Hexagonal Zr3CuAl3Si2 from first principles

Zr3CuAl3Si2 was derived from Zr3CuAl3Ge2 (P-62m) by replacing Ge by Si.

r2SCAN: meta-GGA DFT (our DFT code), gave the structure
HSE06: hybrid DFT (our DFT code), at the r2SCAN geometry
PBEsol: plane-wave DFT (our DFT code), relaxed for itself
PET-MAD-S 1.6: machine-learned potential, relaxed for itself

Computing times, on virtual CPUs of a shared Intel Xeon server
Method | k-points | One run
r2SCAN (our DFT code) | 5×5×8 | 64 s on 1 CPU
r2SCAN (VASP) | 5×5×8 | not given
PBEsol (our DFT code) | 5×5×8 | 45 s on 1 CPU
OFR2 (VASP) | 5×5×8 | not given
r2SCAN+SOC (our DFT code) | 5×5×8 | 3 min on 1 CPU
HSE06 (our DFT code) | 5×5×8 | 92 s on 4 CPUs
PET-MAD-S 1.6 | n/a | under 1 s on 1 CPU
One run is the wall time to compute the 9-atom cell from scratch, at fixed geometry with those k-points, plus any analysis of its bands, orbitals and charges, which differs between methods.

HSE06 tends to make a metal's bands too wide and its moments too large, so a GGA is often nearer to measurement. The density of states is a broadened average over interpolated bands, and can be 20% or more from the value at the Fermi level itself. A review of the runs doubts the density of states, as the average over energy may be far from the value at the Fermi level itself, and can even change the other way.

The crystal is hexagonal, P-62m (No. 189), with a = 6.737 Å, c = 3.793 Å. Its sites are Al 3g (0, 0.7526, 1/2); Cu 1a (0, 0, 0); Si 2d (1/3, 2/3, 1/2); Zr 3f (0, 0.3940, 0).

Formation energy (eV/atom): r2SCAN gives −0.680, PBEsol gives −0.682, PET-MAD-S 1.6 gives −0.661
Volume per atom (Å³): r2SCAN gives 16.57, PBEsol gives 16.30, PET-MAD-S 1.6 gives 16.58
Bulk modulus (GPa): PBEsol gives 136, PET-MAD-S 1.6 gives 123
Density of states at E_F (states/eV per atom): r2SCAN gives 0.32, HSE06 gives 0.24, PBEsol gives 0.39
Shear modulus (GPa): PBEsol gives 80, PET-MAD-S 1.6 gives 63
Debye temperature from elasticity (K): PBEsol gives 505, PET-MAD-S 1.6 gives 449
Highest phonon at Γ (cm⁻¹): PBEsol gives 369, PET-MAD-S 1.6 gives 340

It has no band gap in r2SCAN, and the states at the Fermi level are mainly Zr d. It has none in HSE06 either.

At 0 K, PBEsol finds no imaginary vibration in a supercell of 144 atoms.